Relaxed structures: W2IrRh

In W2IrRh, every Rh atom was replaced by Co or Ru. Each began in the structure of W2IrRh, and the atoms and the lattice relaxed within its symmetry.

W2IrRh (P4/mmm), relaxed in BEEF-vdW (VASP):
{"group": "P4/mmm", "cell": {"a": 2.775, "c": 7.87}, "sites": [["Ir", "1d", 0.5, 0.5, 0.5], ["Rh", "1c", 0.5, 0.5, 0], ["W", "2g", 0, 0, 0.2497]]}

W2IrRh (P4/mmm), relaxed in r2SCAN+SOC (our DFT code):
{"group": "P4/mmm", "cell": {"a": 2.752, "c": 7.802}, "sites": [["Ir", "1d", 0.5, 0.5, 0.5], ["Rh", "1c", 0.5, 0.5, 0], ["W", "2g", 0, 0, 0.2494]]}

W2IrRh (P4/mmm), relaxed in HSE06 (our DFT code):
{"group": "P4/mmm", "cell": {"a": 2.738, "c": 7.783}, "sites": [["Ir", "1d", 0.5, 0.5, 0.5], ["Rh", "1c", 0.5, 0.5, 0], ["W", "2g", 0, 0, 0.2496]]}

W2IrRh (P4/mmm), relaxed in HSEsol (our DFT code):
{"group": "P4/mmm", "cell": {"a": 2.722, "c": 7.737}, "sites": [["Ir", "1d", 0.5, 0.5, 0.5], ["Rh", "1c", 0.5, 0.5, 0], ["W", "2g", 0, 0, 0.2494]]}

W2IrCo (P4/mmm), relaxed in r2SCAN (our DFT code):
{"group": "P4/mmm", "cell": {"a": 2.712, "c": 7.563}, "sites": [["Co", "1c", 0.5, 0.5, 0], ["Ir", "1d", 0.5, 0.5, 0.5], ["W", "2g", 0, 0, 0.2377]]}

W2IrCo (P4/mmm), relaxed in PBEsol (our DFT code):
{"group": "P4/mmm", "cell": {"a": 2.703, "c": 7.534}, "sites": [["Co", "1c", 0.5, 0.5, 0], ["Ir", "1d", 0.5, 0.5, 0.5], ["W", "2g", 0, 0, 0.2375]]}

W2IrCo (P4/mmm), relaxed in LDA (VASP):
{"group": "P4/mmm", "cell": {"a": 2.688, "c": 7.493}, "sites": [["Co", "1c", 0.5, 0.5, 0], ["Ir", "1d", 0.5, 0.5, 0.5], ["W", "2g", 0, 0, 0.2363]]}

W2IrCo (P4/mmm), relaxed in BEEF-vdW (VASP):
{"group": "P4/mmm", "cell": {"a": 2.738, "c": 7.621}, "sites": [["Co", "1c", 0.5, 0.5, 0], ["Ir", "1d", 0.5, 0.5, 0.5], ["W", "2g", 0, 0, 0.2379]]}

W2IrCo (P4/mmm), relaxed in r2SCAN+SOC (our DFT code):
{"group": "P4/mmm", "cell": {"a": 2.71, "c": 7.573}, "sites": [["Co", "1c", 0.5, 0.5, 0], ["Ir", "1d", 0.5, 0.5, 0.5], ["W", "2g", 0, 0, 0.2376]]}

W2IrCo (P4/mmm), relaxed in HSE06 (our DFT code):
{"group": "P4/mmm", "cell": {"a": 2.7, "c": 7.55}, "sites": [["Co", "1c", 0.5, 0.5, 0], ["Ir", "1d", 0.5, 0.5, 0.5], ["W", "2g", 0, 0, 0.2388]]}

W2IrCo (P4/mmm), relaxed in HSEsol (our DFT code):
{"group": "P4/mmm", "cell": {"a": 2.683, "c": 7.502}, "sites": [["Co", "1c", 0.5, 0.5, 0], ["Ir", "1d", 0.5, 0.5, 0.5], ["W", "2g", 0, 0, 0.2384]]}

W2IrRu (P4/mmm), relaxed in BEEF-vdW (VASP):
{"group": "P4/mmm", "cell": {"a": 2.793, "c": 7.782}, "sites": [["Ir", "1d", 0.5, 0.5, 0.5], ["Ru", "1c", 0.5, 0.5, 0], ["W", "2g", 0, 0, 0.2468]]}

W2IrRu (P4/mmm), relaxed in r2SCAN+SOC (our DFT code):
{"group": "P4/mmm", "cell": {"a": 2.77, "c": 7.719}, "sites": [["Ir", "1d", 0.5, 0.5, 0.5], ["Ru", "1c", 0.5, 0.5, 0], ["W", "2g", 0, 0, 0.2468]]}

W2IrRu (P4/mmm), relaxed in HSE06 (our DFT code):
{"group": "P4/mmm", "cell": {"a": 2.758, "c": 7.701}, "sites": [["Ir", "1d", 0.5, 0.5, 0.5], ["Ru", "1c", 0.5, 0.5, 0], ["W", "2g", 0, 0, 0.2461]]}

W2IrRu (P4/mmm), relaxed in HSEsol (our DFT code):
{"group": "P4/mmm", "cell": {"a": 2.742, "c": 7.658}, "sites": [["Ir", "1d", 0.5, 0.5, 0.5], ["Ru", "1c", 0.5, 0.5, 0], ["W", "2g", 0, 0, 0.2461]]}

W2IrCo (P4/mmm), held on the lattice of W2IrRh, relaxed in r2SCAN (our DFT code):
{"group": "P4/mmm", "cell": {"a": 2.752, "c": 7.802}, "sites": [["Co", "1c", 0.5, 0.5, 0], ["Ir", "1d", 0.5, 0.5, 0.5], ["W", "2g", 0, 0, 0.2396]]}

W2IrCo (P4/mmm), held on the lattice of W2IrRh, relaxed in PBEsol (our DFT code):
{"group": "P4/mmm", "cell": {"a": 2.741, "c": 7.768}, "sites": [["Co", "1c", 0.5, 0.5, 0], ["Ir", "1d", 0.5, 0.5, 0.5], ["W", "2g", 0, 0, 0.2391]]}

W2IrCo (P4/mmm), held on the lattice of W2IrRh, relaxed in LDA (VASP):
{"group": "P4/mmm", "cell": {"a": 2.728, "c": 7.73}, "sites": [["Co", "1c", 0.5, 0.5, 0], ["Ir", "1d", 0.5, 0.5, 0.5], ["W", "2g", 0, 0, 0.238]]}

W2IrCo (P4/mmm), held on the lattice of W2IrRh, relaxed in BEEF-vdW (VASP):
{"group": "P4/mmm", "cell": {"a": 2.775, "c": 7.871}, "sites": [["Co", "1c", 0.5, 0.5, 0], ["Ir", "1d", 0.5, 0.5, 0.5], ["W", "2g", 0, 0, 0.2397]]}

W2IrCo (P4/mmm), held on the lattice of W2IrRh, relaxed in r2SCAN+SOC (our DFT code):
{"group": "P4/mmm", "cell": {"a": 2.751, "c": 7.803}, "sites": [["Co", "1c", 0.5, 0.5, 0], ["Ir", "1d", 0.5, 0.5, 0.5], ["W", "2g", 0, 0, 0.2393]]}

W2IrCo (P4/mmm), held on the lattice of W2IrRh, relaxed in HSE06 (our DFT code):
{"group": "P4/mmm", "cell": {"a": 2.738, "c": 7.782}, "sites": [["Co", "1c", 0.5, 0.5, 0], ["Ir", "1d", 0.5, 0.5, 0.5], ["W", "2g", 0, 0, 0.2406]]}

W2IrCo (P4/mmm), held on the lattice of W2IrRh, relaxed in HSEsol (our DFT code):
{"group": "P4/mmm", "cell": {"a": 2.722, "c": 7.738}, "sites": [["Co", "1c", 0.5, 0.5, 0], ["Ir", "1d", 0.5, 0.5, 0.5], ["W", "2g", 0, 0, 0.2402]]}
